Relaxed structures: In4GaAs5

The amount of Sn in In4GaAs5 was varied, by putting it in place of one As atom (next to 4 In) in cells of 20 and 10 atoms. In each cell the atoms and the lattice relaxed.

Sn substituting for As (next to 4 In) in In4GaAs5 (Imm2), 10% Sn, relaxed in r2SCAN (VASP):
20
Lattice="-4.2213 0.0003 -6.1211 -4.2203 0.0067 6.1203 2.1019 10.7848 3.0662" pbc="T T T"
In -2.117 6.533 -3.041
As -4.229 1.997 -1.476
As -4.241 6.516 -1.478
In -4.28 4.262 -0.118
Ga -4.212 0.035 0.01
In -4.221 8.681 0.028
In -0.014 8.726 0.017
As -6.333 0.007 1.369
As -6.333 4.314 1.591
Sn -2.116 4.326 1.643
As -2.118 8.856 1.599
In -2.105 1.96 3.051
In -6.332 2.074 3.052
In -2.119 6.677 3.069
Ga 2.092 10.754 3.063
As -0.008 10.701 4.438
As -4.21 1.967 4.643
As -4.216 6.536 4.653
In -4.169 4.251 6.002
As -2.117 8.752 7.721

Sn substituting for As (next to 4 In) in In4GaAs5 (Imm2), 10% Sn, relaxed in PBE (VASP):
20
Lattice="-4.2869 0.0037 -6.2023 -4.2827 0.0058 6.1993 2.1315 10.9353 3.103" pbc="T T T"
In -2.15 6.627 -3.084
Ga -2.163 10.909 -3.102
As -4.295 2.03 -1.498
As -4.309 6.607 -1.507
In -4.355 4.326 -0.121
Ga -4.275 0.034 0.01
In -4.289 8.803 0.022
In -0.013 8.848 0.012
As -6.427 0.008 1.39
As -6.43 4.375 1.611
As -2.152 8.974 1.61
Sn -2.155 4.386 1.664
In -2.137 1.986 3.091
In -6.426 2.104 3.093
In -2.152 6.774 3.107
As -0.009 10.85 4.495
As -4.273 2.003 4.702
As -4.281 6.625 4.707
In -4.226 4.314 6.083
As -2.15 8.87 7.815

Sn substituting for As (next to 4 In) in In4GaAs5 (Imm2), 20% Sn, relaxed in r2SCAN (VASP):
10
Lattice="-4.1657 0 0 0 -0.0064 -6.2424 2.0828 -10.9314 -3.1324" pbc="T T T"
Sn 0 -6.558 -7.657
In 0 -8.972 -6.258
In 0 -4.16 -6.235
Ga 0 -0.011 -6.213
As -2.083 -0.09 -4.823
As -2.083 -8.983 -4.629
As -2.083 -4.278 -4.624
In -2.083 -6.631 -3.424
In -2.083 -2.112 -3.084
As 0 -1.967 -1.478

Sn substituting for As (next to 4 In) in In4GaAs5 (Imm2), 20% Sn, relaxed in PBE (VASP):
10
Lattice="-4.2468 0 0 0 -0.0023 -6.2993 2.1234 -11.0687 -3.1538" pbc="T T T"
Sn 0 -6.637 -7.726
In 0 -9.077 -6.303
In 0 -4.211 -6.283
Ga 0 -0.007 -6.273
As -2.123 -0.084 -4.869
As -2.123 -9.084 -4.671
As -2.123 -4.338 -4.671
In -2.123 -6.71 -3.425
In -2.123 -2.137 -3.115
As 0 -2.003 -1.5
